Computed properties of HfTa2Pt2S10 (C2/m)

The starting structure is that of PtS2 (P-3m1), with 2/5 of the Pt replaced by Ta and 1/5 of the Pt replaced by Hf in one ordered arrangement.

Method
VASP relaxed the cell in r2SCAN+D3(BJ), with PBE PAW potentials (S, Hf_pv, Ta_pv, Pt), a 450 eV cutoff, Gaussian smearing of 0.1 eV.

Computing times, on virtual CPUs of a shared Intel Xeon server
Method | k-points | One run
r2SCAN+D3(BJ) (VASP) | 10×10×3 | not given
r2SCAN+D3(BJ) (GPAW) | 10×10×3 | 16 min on 8 CPUs
One run is the wall time to compute the 15-atom cell from scratch, at fixed geometry with those k-points, plus any analysis of its bands, orbitals and charges, which differs between methods.

The formation energy's elemental references include the S8 molecule. The density of states is a broadened average over interpolated bands, and can be 20% or more from the value at the Fermi level itself.

Properties
Property | r2SCAN+D3(BJ)
Formation energy (eV/atom) | −1.024
Volume per atom (Å³) | 20.03
Density of states within 0.4 eV of E_F (states/eV per atom) | 0.29

It has no band gap in r2SCAN+D3(BJ).

Structure
The crystal is monoclinic (C2/m). Its primitive cell in extended XYZ format, in Å:
15
Lattice="-1.7396 -6.524 0.0261 1.7396 -6.524 0.0261 0 0.7924 13.2341" pbc="T T T"
S 0 -11.904 10.867
S 0 -7.656 13.081
S 0 -4.599 0.206
S 0 -0.352 2.419
S 0 -9.694 2.848
S 0 -5.269 5.002
S 0 -1.91 5.544
S 0 -10.345 7.742
S 0 -6.987 8.284
S 0 -2.562 10.439
Hf 0 0.396 6.617
Ta 0 -7.507 4.115
Ta 0 -4.748 9.171
Pt 0 -9.754 11.961
Pt 0 -2.502 1.325